Trigonal Ba3Al3Si2GeH3 from first principles

This crystal was built from BaAlGeH (P3m1) by replacing 66.7% of the Ge by Si in an ordered pattern.

The geometry is from PBEsol (VASP, 520 eV cutoff) under symmetry constraints. Single-point runs followed with r2SCAN+D3(BJ) (GPAW). Values from the machine-learned potential PET-OMAD-S follow a separate relaxation.

Computing times, on virtual CPUs of a shared server
Method | k-points | One run
PBEsol (VASP) | 4×4×4 | not given
r2SCAN+D3(BJ) (GPAW) | 4×4×4 | 6.8 min on 2 CPUs
PET-OMAD-S | n/a | under 1 s on 1 CPU
One run is the wall time to compute the 12-atom cell from scratch, at fixed geometry with those k-points, plus any analysis of its bands, orbitals and charges, which differs between methods.

The thermal expansion is from quasi-harmonic theory to first order, for the perfect crystal. Against 85 measured crystals, PBEsol's mean coefficient was typically 8% off in insulators and 12% in metals, mostly too low, and one time in ten a quarter off or more. The phonons were computed in supercells, with k-meshes of their own. The learned potential's expansion is only a rough guide: typically 10% off PBEsol's, and at times a third or more.

Trigonal, R3 (No. 146, hexagonal axes), with a = 7.463 Å, c = 15.238 Å
H 9b (0.3330, 0.3329, 0.3260)
Al 9b (0.3332, 0.3312, 0.2115)
Si 3a (0, 0, 0.1858), 3a (0, 0, 0.8526)
Ge 3a (0, 0, 0.5174)
Ba 9b (0.3335, 0.0006, 0.0325)

At 0 K, PBEsol finds no imaginary vibration at the zone centre.

Property | Method and value
Band gap (eV) | PBEsol gives 0.65, r2SCAN+D3(BJ) gives 0.93
Formation energy (eV/atom) | PBEsol gives −0.521, PET-OMAD-S gives −0.500
Volume per atom (Å³) | PBEsol gives 20.42, PET-OMAD-S gives 20.49
Mean linear thermal expansion coefficient at 300 K (10⁻⁶/K) | PBEsol gives 11.8, PET-OMAD-S gives 13.9

In PBEsol the gap is indirect; the valence edge is mainly H s, Si p and Ge p.